Crystal record: LiAgUF8 (I-4m2)

LiAgUF8 was derived from Na2UF8 (I4/mmm) by replacing Na by Ag, then replacing 50% of the Ag by Li in an ordered pattern.

Method
HSE06: hybrid DFT (our DFT code), gave the structure
r2SCAN: meta-GGA DFT (our DFT code), relaxed for itself
LDA+U+SOC: plane-wave DFT (our DFT code; an effective U of 4 eV on U f (orthogonalised atomic orbitals)), relaxed for itself

Computing times, on virtual CPUs of a shared AMD EPYC server
Method | k-points | One run
HSE06 (our DFT code) | 4×4×4 | 3.3 min on 2 CPUs
HSE06 (VASP) | 3×3×3 | not given
r2SCAN (our DFT code) | 6×6×6 | 2 min on 1 CPU
LDA+U+SOC (our DFT code) | 6×6×6 | 2 min on 2 CPUs
r2SCAN (our DFT code, second run) | 6×6×6 | 58 s on 1 CPU
HISS (our DFT code) | 3×3×3 | 2.7 min on 1 CPU
One run is the wall time to compute the 11-atom cell from scratch, at fixed geometry with those k-points, plus any analysis of its bands, orbitals and charges, which differs between methods. Semilocal runs correct the energies, forces and stresses of HSE06 (our DFT code), HSE06 (VASP) and HISS (our DFT code) for a coarse k-mesh, and a single run's time leaves them out.

A machine-learned potential finds that this structure, once disturbed, distorts and gains at least 57 meV per atom. Spin-orbit coupling is strong in a 5f shell, and a method leaves it out unless its name or settings say otherwise. Spin-orbit coupling splits 5f bands by about 1 eV, so the gaps, masses and densities of states of a method without it are rough.

Structure
The crystal is tetragonal, I-4m2 (No. 119), with a = 5.668 Å, c = 10.557 Å. Its sites are F 16j (0.209, 0.218, 0.1164); Li 2c (0, 1/2, 1/4); Ag 2d (1/2, 0, 1/4); U 2a (0, 0, 0).

Properties
Property | Method and value
Band gap (eV) | HSE06 gives 2.60, r2SCAN gives 0.98, LDA+U+SOC gives 0.55
Formation energy (eV/atom) | HSE06 gives −2.886, r2SCAN gives −2.958
Volume per atom (Å³) | HSE06 gives 15.41, r2SCAN gives 14.54, LDA+U+SOC gives 13.44

In HSE06 the gap is nearly direct; the conduction edge is mainly U f. The hybrid HISS in our DFT code disagrees on the band gap, giving 3.28 eV. mTASK in the program VASP has no result, as it failed a test of convergence. The machine-learned potential PET-MAD-S 1.6 has no result, as it shrinks the cell's volume by over 3%, and such a cell with this element isn't given.

Stability
At 0 K, HSE06 finds it unstable, with imaginary vibration at the zone centre (down to 191i cm⁻¹).